Relaxed structures: Fe2CoNi

One point defect at a time was put into Fe2CoNi: Fe vacancy; Ni-on-Co antisite. The perfect cell has 32 atoms. Its lattice was held, and the atoms relaxed.

A neutral Fe vacancy in Fe2CoNi (P4/mmm), 32-atom cell, spin-polarized, relaxed in PBEsol (VASP):
{"group": "I4mm", "cell": {"a": 8.132, "c": 10.612}, "sites": [["Co", "8d", 0, 0.2516, 0.5018], ["Co", "8d", 0, 0.2543, 0.9998], ["Fe", "2a", 0, 0, 0.1178], ["Fe", "2a", 0, 0, 0.3912], ["Fe", "2a", 0, 0, 0.8804], ["Fe", "4b", 0, 0.5, 0.1338], ["Fe", "4b", 0, 0.5, 0.3678], ["Fe", "8c", 0.2484, 0.2484, 0.874], ["Fe", "8c", 0.2496, 0.2496, 0.1253], ["Ni", "8d", 0, 0.2267, 0.7428], ["Ni", "8d", 0, 0.2327, 0.252]]}

A neutral Ni-on-Co antisite in Fe2CoNi (P4/mmm), 32-atom cell, spin-polarized, relaxed in PBEsol (VASP):
{"group": "I4/mmm", "cell": {"a": 8.132, "c": 10.612}, "sites": [["Co", "2b", 0, 0, 0.5], ["Co", "4c", 0, 0.5, 0], ["Co", "8h", 0.2498, 0.2498, 0], ["Fe", "16n", 0, 0.249, 0.3753], ["Fe", "16n", 0, 0.2521, 0.1246], ["Ni", "2a", 0, 0, 0], ["Ni", "4d", 0, 0.5, 0.25], ["Ni", "4e", 0, 0, 0.2453], ["Ni", "8f", 0.25, 0.25, 0.25]]}
